Relaxed structures from a DFT study of interstitial W in YOF (R-3m)

They can include metastable forms and reference structures, such as a clean host or a free molecule. Learned potentials proposed many of the starting structures, and made any amorphous part.

A periodic cell (F44O44WY44, charge +5, atomic moments summing to 0.9 μB), relaxed in r2SCAN:
133
Lattice="-1.8981 -1.0959 12.5995 -11.3886 2.1917 -6.2998 3.7962 -10.9587 -6.2998" pbc="T T T"
O -7.569 -8.765 -10.29
O -5.688 -7.674 -8.614
O -7.616 -4.386 -8.611
Y -3.825 -8.726 -8.063
Y -5.72 -5.509 -8.088
Y -7.571 -8.759 -8.031
F -1.815 -9.872 -7.036
F -3.809 -6.584 -6.997
F -9.475 -3.267 -6.969
F -7.543 -6.552 -6.941
F -7.596 -8.763 -5.596
F -3.746 -8.769 -5.639
F 0.013 -8.759 -5.605
F -9.467 -5.464 -5.567
F -5.608 -5.455 -5.558
F -1.982 -5.471 -5.564
F -7.605 -2.101 -5.632
F -9.506 1.074 -5.633
Y -5.932 -3.339 -4.904
Y -5.679 -9.874 -4.604
Y -3.79 -6.688 -4.614
Y -7.593 -6.595 -4.563
Y -7.684 0.054 -4.608
Y -1.866 -9.846 -4.533
Y 1.924 -9.834 -4.514
Y 0.029 -6.617 -4.539
Y -9.55 -3.286 -4.537
O -3.811 -3.807 -4.177
O -5.677 -7.68 -4.03
O -1.896 -7.656 -4.004
O 1.892 -7.668 -3.988
O -7.57 -4.345 -3.967
O -5.417 -1.277 -3.992
O -9.486 -1.095 -3.99
W -3.796 -2.194 -3.147
O -3.791 -6.463 -2.36
O -5.699 -9.843 -2.327
O -1.881 -9.809 -2.317
O 1.938 -9.839 -2.272
O -7.599 -6.566 -2.3
O 0.018 -6.575 -2.266
O -9.504 -3.293 -2.272
O -2.174 -3.112 -2.308
O -11.381 0 -2.276
O -7.596 0 -2.336
O -5.365 -3.09 -2.219
O -3.783 -0.578 -2.122
Y 0.045 -10.923 -1.76
Y -5.707 -7.684 -1.755
Y -9.489 -7.651 -1.739
Y -1.873 -7.681 -1.729
Y 1.923 -7.672 -1.703
Y -7.669 -4.423 -1.7
Y 0.089 -4.438 -1.695
Y -9.544 -1.099 -1.724
Y -5.943 -1.002 -1.457
Y -1.659 -1.044 -1.4
Y -3.78 -4.534 -1.347
F -7.615 -8.783 -0.734
F -3.797 -8.736 -0.717
F -9.486 -5.485 -0.705
F -5.737 -5.431 -0.707
F -1.845 -5.442 -0.669
F -7.596 -2.252 -0.699
F 0.012 -2.283 -0.67
F -9.463 1.096 -0.695
F 0.011 -8.783 -0.648
F -3.656 -2.375 -0.373
F -9.54 -7.696 0.64
F -5.705 -7.656 0.646
F 0.043 -11.01 0.705
F -1.897 -7.705 0.716
F -7.614 -4.395 0.68
F 0.01 -4.411 0.718
F -9.467 -1.108 0.666
F -5.713 -1.069 0.736
F -3.797 -4.551 0.832
F -1.81 -1.046 0.787
Y -7.618 -8.766 1.7
Y -3.821 -8.759 1.727
Y -9.512 -5.488 1.729
Y -11.336 -2.189 1.721
Y 0.013 -8.755 1.753
Y -5.739 -5.516 1.758
Y -1.883 -5.514 1.806
Y -7.604 -2.207 1.755
Y -3.784 -2.186 1.828
Y 0.014 -2.2 1.792
O -5.697 -3.294 2.237
O -5.713 -9.863 2.263
O 1.906 -9.872 2.297
O -7.633 -6.599 2.27
O -3.813 -6.632 2.315
O 0.005 -6.597 2.325
O -9.499 -3.288 2.274
O -1.885 -3.299 2.307
O -11.375 0.004 2.269
O -7.588 0.014 2.266
O -3.769 0.01 2.306
O -1.902 -9.978 2.358
O -3.798 -8.784 4.002
O -0.017 -8.759 4.028
O -5.721 -5.491 3.992
O -1.903 -5.495 4.031
O -11.395 -2.194 3.988
O -7.605 -2.182 3.99
O -3.793 -2.186 4.06
Y -3.828 -6.594 4.53
Y -9.506 -3.28 4.505
Y -5.706 -3.294 4.469
Y -1.886 -3.274 4.543
Y -11.329 -0.003 4.534
Y -7.607 0.033 4.492
Y -1.904 -9.752 4.612
Y -0.015 -6.566 4.602
F -7.679 -4.433 5.509
F -5.694 -0.931 5.467
F -0.086 -10.983 5.555
F -1.949 -7.671 5.637
F -3.775 -4.414 5.56
F -0.024 -4.371 5.631
F -9.501 -1.069 5.579
F -1.876 -1.084 5.617
F -5.825 -3.108 6.671
F -0.028 -6.576 6.992
F -1.896 -3.227 6.996
F -7.646 -0.042 6.968
Y -5.709 -0.95 7.647
Y -3.55 -4.476 7.754
Y -1.82 -1.056 7.998
O -4.125 -2.39 8.524
O -1.896 -5.479 8.632
O -1.919 -1.133 10.264

A periodic cell (F22O22WY22, charge +6), relaxed in r2SCAN:
67
Lattice="7.5924 -6.5752 0 -7.5924 -2.1917 6.2998 -1.8981 -7.6711 -6.2998" pbc="T T T"
F 0.069 -8.736 -5.467
Y 3.778 -13.221 -4.495
Y -1.905 -9.891 -4.453
Y 1.871 -9.908 -4.517
O 0.011 -10.992 -4.039
O -1.886 -7.682 -3.994
O 1.943 -7.667 -4.025
O 3.817 -10.976 -3.926
O 6.195 -9.63 -2.398
O 0.031 -6.39 -2.404
O 0.014 -13.179 -2.3
O 1.897 -9.865 -2.288
O -3.853 -6.609 -2.28
O -1.929 -9.872 -2.234
Y -3.815 -10.964 -1.768
Y -0.012 -10.976 -1.8
Y -5.723 -7.752 -1.759
Y -1.962 -7.656 -1.793
Y 1.943 -7.656 -1.844
Y 3.693 -11.034 -1.715
Y 5.609 -7.692 -1.37
Y 0.023 -4.501 -1.371
F 0.006 -8.539 -0.958
F -1.936 -12.143 -0.811
F 2.012 -5.386 -0.754
F 1.9 -12.092 -0.73
F 3.892 -8.938 -0.694
F -7.692 -8.829 -0.717
F -3.864 -8.806 -0.688
F -1.955 -5.376 -0.726
F 0.043 -2.278 -0.386
F -0.126 -10.696 0.417
F -3.859 -10.992 0.64
F 1.992 -7.673 0.572
F -1.963 -7.636 0.634
F -1.87 -14.3 0.704
F -5.735 -7.748 0.696
F 3.911 -4.477 0.725
F -3.785 -4.427 0.747
F 5.634 -7.69 0.822
F 0.014 -4.571 0.83
Y 0.015 -8.462 1.197
Y -2.19 -12.233 1.358
Y -5.407 -5.702 1.455
Y -7.606 -8.816 1.732
Y -3.786 -8.84 1.705
Y 3.798 -8.809 1.754
Y -1.881 -5.481 1.81
Y 1.987 -5.489 1.77
O -0.016 -12.619 1.944
O 1.526 -10.055 2.072
O -1.597 -10.034 2.158
O 0.034 -6.685 2.336
O 3.789 -6.674 2.326
O -1.926 -3.316 2.307
O -3.785 -6.673 2.393
W -0.02 -10.907 2.808
O -6.173 -5.239 3.85
O 0.019 -9.354 3.982
O -3.65 -8.884 3.978
O -1.867 -5.528 4.018
O -3.915 -2.326 3.976
Y 0.059 -6.566 4.534
Y -3.61 -6.707 4.642
Y -5.581 -3.314 4.935
F -1.745 -7.736 5.585
F -3.878 -4.582 5.608

A periodic cell (F44O44WY44, charge +6), relaxed in r2SCAN:
133
Lattice="-1.8981 -1.0959 12.5995 -11.3886 2.1917 -6.2998 3.7962 -10.9587 -6.2998" pbc="T T T"
O -7.575 -8.766 -10.283
O -5.662 -7.679 -8.567
O -7.542 -4.375 -8.565
Y -3.809 -8.765 -8.009
Y -7.564 -8.742 -8.047
Y -5.657 -5.479 -8.026
F -1.796 -9.982 -7.036
F -7.556 -6.57 -6.968
F -3.74 -6.587 -6.992
F -9.476 -3.311 -6.924
F 1.948 -9.912 -6.679
F -3.735 -8.805 -5.642
F -7.591 -8.723 -5.575
F -9.426 -5.515 -5.596
F -5.685 -5.482 -5.587
F -1.824 -5.476 -5.642
F -9.452 1.068 -5.559
F -0.041 -8.71 -5.526
F -7.556 -2.166 -5.542
Y -5.617 -9.868 -4.563
Y -3.772 -6.585 -4.598
Y -7.49 -6.536 -4.611
Y -1.902 -9.871 -4.538
Y 1.913 -9.854 -4.453
Y 0.037 -6.542 -4.518
Y -5.703 -3.337 -4.544
Y -9.454 -3.225 -4.542
Y -7.653 0.01 -4.498
O -5.671 -7.675 -4.031
O 1.929 -7.654 -3.993
O -1.898 -7.646 -4.022
O -7.589 -4.406 -3.997
O -3.77 -4.394 -4.02
O -9.491 -1.092 -3.956
O -5.683 -1.081 -3.91
O -7.681 -6.662 -2.351
O -5.668 -9.865 -2.289
O -1.901 -9.846 -2.305
O -3.819 -6.555 -2.317
O 0.019 -6.509 -2.304
O -9.498 -3.273 -2.269
O -5.722 -3.318 -2.275
O -1.901 -3.149 -2.347
O -11.404 0.002 -2.257
O 1.908 -9.854 -2.226
O -7.623 -0.001 -2.238
Y -5.659 -7.679 -1.761
Y -1.926 -7.626 -1.817
Y 1.956 -7.627 -1.77
Y -3.81 -4.399 -1.751
Y -7.619 -4.409 -1.732
Y 0.025 -4.38 -1.716
Y -9.528 -1.074 -1.677
Y -5.853 -1.193 -1.644
Y -9.356 -7.632 -1.379
Y -1.884 -1.216 -1.366
F 0 -8.597 -0.859
F -7.669 -8.91 -0.713
F -3.794 -8.745 -0.701
F -9.625 -5.51 -0.746
F -5.74 -5.528 -0.725
F -1.9 -5.433 -0.719
F -7.623 -2.219 -0.68
F -3.858 -2.052 -0.735
F 0.075 -2.054 -0.712
F -9.516 1.114 -0.641
F -0.157 -10.724 0.431
F -7.656 -4.424 0.638
F -3.814 -4.329 0.625
F -5.739 -7.728 0.65
F -1.961 -7.66 0.659
F -0.001 -4.334 0.688
F -9.528 -1.095 0.718
F -5.74 -1.119 0.702
F -9.399 -7.63 0.801
F -1.893 -1.2 0.812
Y -0.015 -8.421 1.285
Y -3.899 -8.702 1.691
Y -5.73 -5.478 1.697
Y -1.95 -5.412 1.715
Y -7.571 -8.777 1.799
Y -9.456 -5.456 1.795
Y -11.337 -2.254 1.79
Y -7.614 -2.208 1.754
Y -3.852 -2.203 1.761
Y 0.009 -2.199 1.811
O 1.51 -10.064 2.084
O -1.579 -10.012 2.204
O -3.823 -6.569 2.247
O -5.67 -9.857 2.331
O -7.562 -6.58 2.318
O -0.004 -6.575 2.323
O -9.482 -3.297 2.334
O -5.733 -3.32 2.271
O -1.926 -3.299 2.307
O -7.589 -0.003 2.288
O -3.798 0.004 2.257
O -11.368 -0.011 2.393
W -0.016 -10.908 2.854
O 0.027 -9.318 4.002
O -3.715 -8.797 3.965
O -5.676 -5.494 3.99
O -1.913 -5.472 3.988
O -7.602 -2.198 4.008
O -3.831 -2.192 3.993
O -11.344 -2.217 4.064
Y -3.81 -6.547 4.532
Y -5.712 -3.334 4.506
Y -1.942 -3.289 4.526
Y -7.577 0.012 4.514
Y -3.803 0.002 4.49
Y -0.011 -6.414 4.614
Y -9.442 -3.314 4.617
Y -11.209 -0.1 4.66
Y -2.029 -9.778 4.883
F -5.76 -1.147 5.518
F -1.759 -7.675 5.561
F -3.801 -4.379 5.615
F -0.045 -4.372 5.634
F -1.898 -1.118 5.573
F -7.547 -4.375 5.669
F -9.432 -1.088 5.665
F 0.017 -6.542 7.007
F -5.647 -3.304 7.035
F -1.933 -3.313 7.022
F -7.595 0.077 7.003
Y -1.592 -1.273 7.735
Y -5.993 -1.24 7.675
Y -3.781 -4.502 7.988
O -3.801 -1.657 8.292
O -1.892 -5.447 8.617
O -2.367 -0.835 10.206
O -5.192 -0.832 10.251

A periodic cell (F22O22WY22, charge +6), relaxed in r2SCAN:
67
Lattice="7.5924 -6.5752 0 -7.5924 -2.1917 6.2998 -1.8981 -7.6711 -6.2998" pbc="T T T"
F 0.017 -8.693 -5.682
Y 1.734 -9.93 -5.061
Y 3.801 -13.155 -4.55
Y -1.851 -9.89 -4.529
O 3.802 -10.365 -4.278
O 0.14 -10.883 -3.971
O -1.834 -7.637 -4.021
W 3.822 -8.766 -3.214
O 0.142 -6.608 -2.356
O -3.742 -6.369 -2.39
O -0.011 -13.114 -2.312
O -5.695 -9.854 -2.253
O -1.846 -9.857 -2.312
O 5.307 -9.64 -2.327
O 2.43 -9.644 -2.205
O 3.875 -7.14 -2.169
Y -3.765 -10.981 -1.873
Y -0.008 -10.975 -1.762
Y -1.833 -7.655 -1.841
Y -5.743 -7.65 -1.797
Y 0.138 -4.436 -1.695
Y 1.772 -7.592 -1.381
Y 3.855 -11.132 -1.259
Y 5.895 -7.635 -1.284
F -3.761 -8.504 -0.965
F -1.871 -12.06 -0.797
F 1.871 -12.001 -0.666
F -7.662 -8.759 -0.747
F 0.084 -8.848 -0.729
F 2.036 -5.487 -0.708
F -1.756 -5.445 -0.696
F 0.021 -2.31 -0.668
F 3.985 -8.907 -0.335
F -4.092 -10.711 0.254
F -5.775 -7.702 0.648
F -1.795 -7.73 0.612
F -1.939 -14.279 0.676
F 0.008 -10.926 0.698
F 0.144 -4.427 0.709
F 3.893 -4.389 0.681
F 1.899 -7.669 0.795
F 5.815 -7.594 0.882
F -3.764 -4.594 0.909
Y -3.794 -8.578 1.197
Y -1.655 -12.192 1.373
Y -7.62 -8.767 1.678
Y 0.055 -8.773 1.728
Y 3.824 -8.772 1.839
Y -5.681 -5.504 1.798
Y -1.787 -5.515 1.756
Y 1.941 -5.471 1.775
O -2.363 -10.119 2.071
O -1.836 -3.316 2.212
O -5.288 -10.075 2.278
O 1.899 -9.884 2.283
O -3.772 -6.755 2.319
O -7.635 -6.598 2.349
O 0.06 -6.635 2.291
O 3.835 -6.554 2.3
O -0.098 -8.873 3.938
O -5.68 -5.54 3.98
O -1.872 -5.523 3.964
Y -3.731 -6.601 4.496
Y 0.014 -6.612 4.501
Y -5.683 -3.282 4.494
F -3.864 -4.504 5.375
F -1.934 -7.691 5.593

A periodic cell (F44O44WY44, charge +6), relaxed in r2SCAN:
133
Lattice="-1.8981 -1.0959 12.5995 -11.3886 2.1917 -6.2998 3.7962 -10.9587 -6.2998" pbc="T T T"
O -7.614 -8.173 -10.546
W -7.593 -6.566 -9.489
O -6.096 -7.444 -8.615
O -7.535 -4.937 -8.451
Y -3.637 -8.856 -7.958
Y -7.554 -8.966 -7.588
Y -5.492 -5.414 -7.604
F -3.825 -6.703 -6.983
F -9.391 -3.276 -7.029
F -1.84 -9.839 -6.947
F -7.385 -6.708 -6.626
F -1.936 -5.515 -5.655
F -3.755 -8.801 -5.559
F 0.024 -8.647 -5.628
F -7.577 -2.177 -5.601
F -9.555 1.081 -5.585
F -9.492 -5.437 -5.545
F -7.579 -8.917 -5.436
F -5.579 -5.419 -5.449
Y 1.685 -9.93 -5.004
Y -0.124 -6.497 -4.631
Y -5.665 -9.891 -4.47
Y -1.934 -9.856 -4.51
Y -3.771 -6.59 -4.487
Y -9.441 -3.255 -4.523
Y -5.654 -3.248 -4.499
Y -7.553 -0.053 -4.526
Y -7.568 -6.565 -4.443
O 2.27 -7.869 -3.984
O -5.666 -7.684 -3.974
O -1.878 -7.668 -3.976
O -7.553 -4.364 -3.985
O -3.754 -4.381 -3.982
O -9.483 -1.068 -3.991
O -5.697 -1.096 -3.982
O 0.051 -6.588 -2.354
O -3.768 -6.581 -2.263
O -5.637 -3.264 -2.265
O -1.88 -3.296 -2.325
O -9.465 -3.22 -2.314
O -3.827 -0.008 -2.329
O -11.373 0.113 -2.345
O -5.706 -9.875 -2.247
O -1.915 -9.871 -2.249
O 2.414 -9.625 -2.164
O -7.579 -6.567 -2.221
O -7.552 -0.015 -2.244
Y -9.502 -7.679 -1.856
Y -7.53 -4.338 -1.764
Y -0.02 -4.338 -1.779
Y -1.925 -1.141 -1.811
Y -5.669 -7.651 -1.745
Y -1.927 -7.674 -1.716
Y -3.754 -4.375 -1.735
Y -9.45 -1.111 -1.718
Y -5.65 -1.107 -1.692
Y 1.702 -7.54 -1.417
F -9.479 -5.286 -0.876
F -7.613 -8.784 -0.736
F 0.068 -8.849 -0.733
F -3.825 -8.748 -0.652
F -5.647 -5.463 -0.678
F -1.84 -5.485 -0.707
F -0.004 -2.2 -0.704
F -9.398 1.179 -0.667
F -7.564 -2.22 -0.623
F -3.739 -2.165 -0.637
F -9.848 -7.428 0.291
F -1.848 -7.692 0.649
F -0.037 -10.977 0.676
F -5.724 -7.603 0.725
F -7.533 -4.457 0.719
F -3.769 -4.366 0.7
F 0.064 -4.376 0.656
F -9.48 -1.097 0.706
F -1.809 -1.085 0.723
F -5.642 -1.058 0.759
Y -9.524 -5.249 1.274
Y -7.343 -8.916 1.424
Y -3.742 -8.765 1.716
Y -0.009 -8.78 1.743
Y -1.864 -5.485 1.684
Y -5.564 -5.411 1.669
Y 0.015 -2.313 1.68
Y -11.42 -2.163 1.71
Y -3.777 -2.197 1.745
Y -7.563 -2.159 1.753
O -8.101 -6.839 2.073
O 1.897 -9.867 2.218
O -1.908 -9.86 2.26
O -3.765 -6.568 2.251
O 0.014 -6.552 2.253
O -9.496 -3.366 2.327
O -5.667 -3.29 2.29
O -1.866 -3.29 2.274
O -11.402 -0.05 2.303
O -7.576 -0.014 2.342
O -5.708 -9.86 2.37
O -3.717 0.072 2.365
O -5.779 -5.561 3.927
O -3.791 -8.769 3.981
O -0.012 -8.75 3.968
O -1.908 -5.459 3.961
O -11.385 -2.207 3.984
O -7.606 -2.19 4.021
O -3.808 -2.194 4.008
Y -1.899 -9.85 4.483
Y -3.748 -6.583 4.513
Y -0.019 -6.539 4.467
Y -1.912 -3.313 4.541
Y -11.429 -0.024 4.519
Y -5.702 -3.288 4.551
Y -9.492 -3.163 4.604
Y -3.914 -0.073 4.626
Y -7.615 0.009 4.616
F -0.114 -11.045 5.438
F -3.841 -4.426 5.538
F -1.916 -7.638 5.559
F -7.676 -4.397 5.581
F 0.004 -4.358 5.58
F -9.535 -1.103 5.633
F -5.71 -1.116 5.595
F -1.942 -1.012 5.583
F -5.737 -3.317 6.932
F -1.914 -3.261 6.919
F -0.08 -6.627 6.952
F -7.636 0.005 7.004
Y -3.824 -4.379 7.986
Y -5.72 -1.109 8.029
Y -1.949 -1.133 8.056
O -1.921 -5.472 8.541
O -3.835 -2.22 8.558
O -1.925 -1.112 10.277

A periodic cell (F22O22WY22, charge +6), relaxed in HSE06:
67
Lattice="7.5924 -6.5752 0 -7.5924 -2.1917 6.2998 -1.8981 -7.6711 -6.2998" pbc="T T T"
F 0.023 -8.69 -5.672
Y 1.735 -9.929 -5.059
Y 3.797 -13.165 -4.539
Y -1.851 -9.893 -4.521
O 3.799 -10.34 -4.285
O 0.14 -10.883 -3.969
O -1.838 -7.64 -4.014
W 3.822 -8.766 -3.212
O 0.143 -6.609 -2.357
O -3.742 -6.371 -2.388
O -0.013 -13.116 -2.317
O -5.697 -9.854 -2.262
O -1.849 -9.858 -2.316
O 5.291 -9.627 -2.321
O 2.455 -9.632 -2.188
O 3.877 -7.167 -2.156
Y -3.767 -10.977 -1.874
Y -0.017 -10.98 -1.77
Y -5.745 -7.654 -1.805
Y -1.833 -7.656 -1.845
Y 0.15 -4.442 -1.706
Y 1.773 -7.596 -1.387
Y 3.857 -11.132 -1.262
Y 5.896 -7.636 -1.288
F -3.759 -8.498 -0.955
F -1.866 -12.064 -0.79
F -7.668 -8.757 -0.751
F 1.873 -11.997 -0.674
F 0.095 -8.852 -0.738
F 2.045 -5.494 -0.724
F -1.756 -5.438 -0.706
F 0.015 -2.312 -0.679
F 4.001 -8.916 -0.309
F -4.105 -10.706 0.232
F -1.798 -7.737 0.623
F -1.951 -14.27 0.69
F -0.003 -10.923 0.71
F -5.774 -7.709 0.657
F 0.148 -4.429 0.711
F 3.897 -4.382 0.69
F 1.897 -7.664 0.784
F 5.824 -7.59 0.874
F -3.764 -4.605 0.898
Y -3.796 -8.579 1.199
Y -1.66 -12.187 1.376
Y -7.634 -8.761 1.69
Y 0.068 -8.767 1.735
Y 3.828 -8.774 1.841
Y -5.682 -5.502 1.803
Y -1.785 -5.511 1.763
Y 1.942 -5.468 1.782
O -2.392 -10.132 2.058
O -1.834 -3.316 2.222
O -5.271 -10.087 2.276
O 1.905 -9.882 2.285
O -3.774 -6.755 2.319
O -7.639 -6.595 2.348
O 0.063 -6.632 2.294
O 3.831 -6.559 2.304
O -0.095 -8.872 3.933
O -5.677 -5.538 3.974
O -1.868 -5.517 3.96
Y -3.726 -6.59 4.485
Y 0.013 -6.614 4.493
Y -5.683 -3.278 4.485
F -3.873 -4.507 5.381
F -1.939 -7.698 5.582

A periodic cell (F22O22WY22, charge +5, net moment 1 μB), relaxed in HSE06:
67
Lattice="7.5924 -6.5752 0 -7.5924 -2.1917 6.2998 -1.8981 -7.6711 -6.2998" pbc="T T T"
F -0.012 -8.683 -5.653
F 1.976 -12.032 -5.575
Y 1.683 -9.901 -4.927
Y 3.773 -13.18 -4.554
Y -1.91 -9.886 -4.517
O 3.785 -10.349 -4.194
O 0.052 -10.908 -3.989
O 2.195 -7.861 -4.007
O -1.88 -7.642 -4.016
W 3.796 -8.769 -3.147
O -3.794 -6.388 -2.393
O -0.016 -13.104 -2.323
O -1.881 -9.848 -2.309
O 5.402 -9.676 -2.294
O 0.041 -6.564 -2.336
O -5.706 -9.843 -2.246
O 2.239 -9.666 -2.221
O 3.809 -7.184 -2.106
Y -3.787 -10.956 -1.839
Y -0.005 -10.948 -1.778
Y -5.752 -7.636 -1.792
Y -1.903 -7.643 -1.828
Y 0.039 -4.387 -1.72
Y 1.672 -7.599 -1.432
Y 5.914 -7.63 -1.378
Y 3.806 -11.089 -1.312
F -3.796 -8.52 -0.88
F -1.834 -12.056 -0.775
F 1.849 -12.022 -0.664
F -0.012 -8.814 -0.708
F -7.664 -8.716 -0.706
F -1.83 -5.458 -0.688
F 1.993 -5.487 -0.719
F 0.016 -2.272 -0.651
F 3.913 -8.974 -0.335
F -3.899 -10.755 0.332
F -1.993 -14.237 0.716
F 0.012 -10.908 0.701
F -5.76 -7.696 0.687
F -1.847 -7.707 0.663
F 0.073 -4.432 0.702
F 1.839 -7.671 0.768
F 5.771 -7.601 0.814
F -3.795 -4.631 0.879
Y -3.803 -8.64 1.313
Y -1.673 -12.123 1.425
Y -7.635 -8.759 1.714
Y 0.009 -8.776 1.773
Y 3.789 -8.769 1.834
Y -5.688 -5.509 1.824
Y -1.838 -5.515 1.789
Y 1.895 -5.481 1.774
O -2.236 -10.061 2.228
O -1.884 -3.307 2.242
O 1.884 -9.878 2.305
O -7.634 -6.582 2.33
O 0.019 -6.62 2.317
O 3.798 -6.568 2.295
O -3.796 -6.764 2.39
O -0.047 -8.816 3.984
O -5.711 -5.509 4.013
O -1.898 -5.487 4
Y 0.007 -6.572 4.52
Y -5.68 -3.264 4.513
Y -3.771 -6.546 4.551
F -3.869 -4.452 5.481
F -1.972 -7.693 5.57

A periodic cell (F22O22WY22, charge +4, net moment 2 μB), relaxed in HSE06:
67
Lattice="7.5924 -6.5752 0 -7.5924 -2.1917 6.2998 -1.8981 -7.6711 -6.2998" pbc="T T T"
F 0.077 -8.647 -5.586
Y 1.786 -9.909 -4.795
Y 3.755 -13.21 -4.561
Y -1.904 -9.885 -4.537
O 0.036 -10.915 -4.008
O -1.924 -7.676 -4.021
O 3.799 -10.525 -3.919
O 2.244 -7.883 -3.888
W 3.792 -8.775 -2.861
O -3.828 -6.562 -2.363
O -0.026 -6.52 -2.369
O 0.014 -13.099 -2.326
O -5.698 -9.869 -2.289
O -1.881 -9.876 -2.3
O 2.084 -9.773 -2.188
O 5.509 -9.764 -2.166
O 3.795 -6.772 -2.216
Y -3.793 -10.965 -1.787
Y 0.031 -10.931 -1.77
Y -5.758 -7.698 -1.773
Y -1.92 -7.708 -1.794
Y -0.047 -4.319 -1.741
Y 3.781 -11.217 -1.464
Y 1.672 -7.507 -1.525
Y 5.911 -7.526 -1.504
F -1.825 -12.078 -0.748
F -7.667 -8.718 -0.715
F -0.031 -8.726 -0.724
F 3.785 -8.746 -0.732
F -3.807 -8.642 -0.744
F -1.895 -5.57 -0.663
F 1.894 -5.431 -0.676
F 0.056 -2.14 -0.657
F 1.86 -12.111 -0.619
F -3.808 -10.925 0.473
F -1.99 -14.234 0.75
F -0.052 -10.849 0.701
F 1.866 -7.673 0.718
F 5.689 -7.644 0.73
F -3.801 -4.41 0.749
F -0.004 -4.362 0.668
F 3.882 -4.378 0.723
F -5.773 -7.775 0.76
F -1.861 -7.773 0.753
Y -1.799 -12.084 1.498
Y -3.809 -8.635 1.532
Y -7.703 -8.713 1.701
Y 0.054 -8.725 1.735
Y 3.797 -8.779 1.781
Y -5.719 -5.468 1.791
Y -1.868 -5.468 1.766
Y 1.901 -5.452 1.754
O 1.897 -9.862 2.296
O -3.812 -6.599 2.3
O 0.022 -6.556 2.282
O 3.777 -6.592 2.286
O -7.658 -6.526 2.294
O -1.894 -3.282 2.272
O -2.248 -10.07 2.405
O 0.004 -8.751 3.937
O -5.732 -5.501 4.001
O -1.91 -5.485 3.993
Y -3.798 -6.588 4.523
Y 0.018 -6.525 4.504
Y -5.668 -3.284 4.529
F -3.863 -4.45 5.544
F -1.88 -7.638 5.608

A periodic cell (F22O22WY22, charge +3, net moment 1 μB), relaxed in HSE06:
67
Lattice="7.5924 -6.5752 0 -7.5924 -2.1917 6.2998 -1.8981 -7.6711 -6.2998" pbc="T T T"
F -0.005 -8.756 -5.604
Y 1.709 -9.971 -4.723
Y 3.774 -13.136 -4.521
Y -1.935 -9.863 -4.535
O -0.039 -10.974 -3.989
O -1.914 -7.661 -4.015
O 3.777 -10.783 -3.937
O 2.031 -7.764 -3.948
W 3.788 -8.758 -3.143
O 2.029 -9.774 -2.366
O -0.013 -13.124 -2.283
O -5.702 -9.86 -2.297
O -1.889 -9.862 -2.296
O 5.547 -9.752 -2.339
O -3.813 -6.606 -2.295
O -0.039 -6.546 -2.31
Y -3.793 -10.955 -1.767
Y 0.004 -10.942 -1.753
Y -1.913 -7.693 -1.763
Y -5.741 -7.685 -1.743
Y -0.016 -4.348 -1.734
Y 3.782 -11.12 -1.588
Y 1.737 -7.577 -1.599
Y 5.867 -7.545 -1.563
F 3.783 -8.751 -0.893
F -5.669 -12.051 -0.7
F -1.908 -12.019 -0.688
F 1.873 -12.028 -0.673
F -7.599 -8.757 -0.667
F -3.804 -8.795 -0.692
F 0 -8.778 -0.692
F -1.901 -5.467 -0.693
F 1.895 -5.463 -0.702
F -0.011 -2.185 -0.681
F -1.911 -14.244 0.717
F -0.014 -10.929 0.708
F -5.706 -7.665 0.707
F -1.888 -7.68 0.688
F 1.895 -7.689 0.702
F 5.652 -7.659 0.714
F -0.01 -4.376 0.683
F 3.798 -4.391 0.692
F -3.804 -4.334 0.705
F -3.797 -10.955 0.901
Y -1.752 -12.13 1.614
Y -3.797 -8.587 1.602
Y -7.593 -8.785 1.748
Y -0.019 -8.765 1.767
Y 3.778 -8.754 1.785
Y 1.874 -5.501 1.761
Y -5.695 -5.439 1.778
Y -1.867 -5.447 1.758
O 1.874 -9.845 2.312
O -7.569 -6.587 2.324
O -0.002 -6.584 2.298
O 3.781 -6.561 2.308
O -3.795 -6.525 2.308
O -1.906 -3.273 2.314
O -2.045 -9.934 2.38
O -3.793 -8.922 3.95
O 0.023 -8.734 4.004
O -5.694 -5.472 4.029
O -1.897 -5.476 4.007
Y -3.79 -6.572 4.535
Y 0.009 -6.537 4.554
Y -5.673 -3.27 4.551
F -1.916 -7.647 5.624

A periodic cell (F22O22WY22, charge +2), relaxed in HSE06:
67
Lattice="7.5924 -6.5752 0 -7.5924 -2.1917 6.2998 -1.8981 -7.6711 -6.2998" pbc="T T T"
F 0.005 -8.768 -5.615
Y 1.774 -9.947 -4.684
Y -1.916 -9.868 -4.552
Y 3.79 -13.137 -4.537
O -0.03 -10.981 -3.998
O -1.9 -7.67 -4.023
O 2.004 -7.735 -3.957
O 3.801 -10.842 -3.949
W 3.797 -8.767 -3.152
O 2.005 -9.802 -2.353
O -0.003 -13.137 -2.292
O -5.693 -9.869 -2.308
O -1.883 -9.869 -2.306
O 5.591 -9.798 -2.346
O -3.804 -6.627 -2.303
O -0.042 -6.552 -2.312
Y -3.785 -10.966 -1.772
Y 0.022 -10.946 -1.767
Y -5.727 -7.692 -1.753
Y -1.904 -7.7 -1.769
Y -0.021 -4.354 -1.75
Y 3.795 -11.113 -1.62
Y 1.764 -7.59 -1.626
Y 5.822 -7.586 -1.619
F 3.794 -8.76 -0.879
F -5.659 -12.056 -0.708
F -1.902 -12.03 -0.7
F 1.888 -12.049 -0.685
F -7.581 -8.768 -0.679
F -3.795 -8.81 -0.699
F -0.003 -8.781 -0.696
F -1.9 -5.481 -0.69
F 1.894 -5.468 -0.7
F -0.002 -2.19 -0.688
F -1.891 -14.257 0.696
F 0.005 -10.945 0.693
F -5.69 -7.669 0.687
F -1.886 -7.677 0.681
F 1.905 -7.695 0.696
F 5.66 -7.67 0.705
F -0.008 -4.383 0.675
F 3.803 -4.397 0.682
F -3.795 -4.34 0.695
F -3.792 -10.966 0.874
Y -1.761 -12.135 1.622
Y -3.793 -8.612 1.616
Y -7.569 -8.796 1.746
Y -1.863 -5.458 1.75
Y 1.885 -5.497 1.749
Y -0.02 -8.78 1.764
Y 3.788 -8.76 1.769
Y -5.686 -5.45 1.765
O -2.003 -9.923 2.35
O 1.885 -9.856 2.303
O -7.548 -6.598 2.308
O 0.006 -6.588 2.289
O 3.788 -6.568 2.297
O -3.785 -6.523 2.3
O -1.897 -3.282 2.305
O -3.798 -8.884 3.945
O 0.033 -8.744 3.995
O -5.69 -5.48 4.019
O -1.887 -5.486 4
Y -3.787 -6.589 4.533
Y 0.015 -6.557 4.547
Y -5.674 -3.283 4.549
F -1.903 -7.657 5.615
